Na3AuC4N4 (R3c)

Na3AuC4N4 was modelled from K3CuC4N4 (R3c) by replacing Cu by Au, then replacing K by Na.

r2SCAN: meta-GGA DFT (our DFT code), gave the structure
G0W0@r2SCAN: many-body GW (VASP), at the r2SCAN geometry
PBEsol: plane-wave DFT (our DFT code), relaxed for itself

Computing times, on virtual CPUs of a shared AMD EPYC server
Method | k-points | One run
r2SCAN (our DFT code) | 3×3×3 | 53 s on 1 CPU
PBEsol (our DFT code) | 3×3×3 | 30 s on 1 CPU
r2SCAN+SOC (our DFT code) | 3×3×3 | 64 s on 2 CPUs
r2SCAN0 (our DFT code) | 2×2×2 | 54 s on 2 CPUs
HSE06 (our DFT code) | 2×2×2 | 84 s on 1 CPU
G0W0@r2SCAN (VASP) | 2×2×2 | not given
evGW@r2SCAN (VASP) | 1×1×1 | not given
One run is the wall time to compute the 24-atom cell from scratch, at fixed geometry with those k-points, plus any analysis of its bands, orbitals and charges, which differs between methods. Semilocal runs correct the energies, forces and stresses of r2SCAN0 (our DFT code) and HSE06 (our DFT code) for a coarse k-mesh, and a single run's time leaves them out.

A machine-learned potential finds that this structure, once disturbed, distorts and gains at least 7 meV per atom. The G0W0@r2SCAN gap is rough, as its basis and k-mesh aren't fully converged. The formation energy's elemental references include diamond-cubic C.

Property | r2SCAN | G0W0@r2SCAN | PBEsol
Band gap (eV) | 4.56 | 6.86 | 4.22
Formation energy (eV/atom) | −0.164 | n/a | −0.030
Volume per atom (Å³) | 16.19 | n/a | 16.17
Mean static permittivity | 6.0 | n/a | 6.7
Bulk modulus (GPa) | n/a | n/a | 21

In r2SCAN the gap is indirect; the conduction edge is mainly C p and N p. evGW@r2SCAN tends to overestimate gaps. The self-consistent evGW@r2SCAN in the program VASP gives a band gap of 7.82 eV.

At 0 K, r2SCAN finds no imaginary vibration at the zone centre, though the machine-learned potential PET-OMat-S finds it unstable, with imaginary vibration at the zone centre (down to 27i cm⁻¹).

The crystal is trigonal, R3c (No. 161, hexagonal axes), with a = 9.428 Å, c = 15.142 Å. Its sites are C 6a (0, 0, 0.1839), 18b (0.2057, 0.2259, 0.0145); N 6a (0, 0, 0.2610), 18b (0.3688, 0.0235, 0.1771); Na 18b (0.0298, 0.2457, 0.3325); Au 6a (0, 0, 0.0414).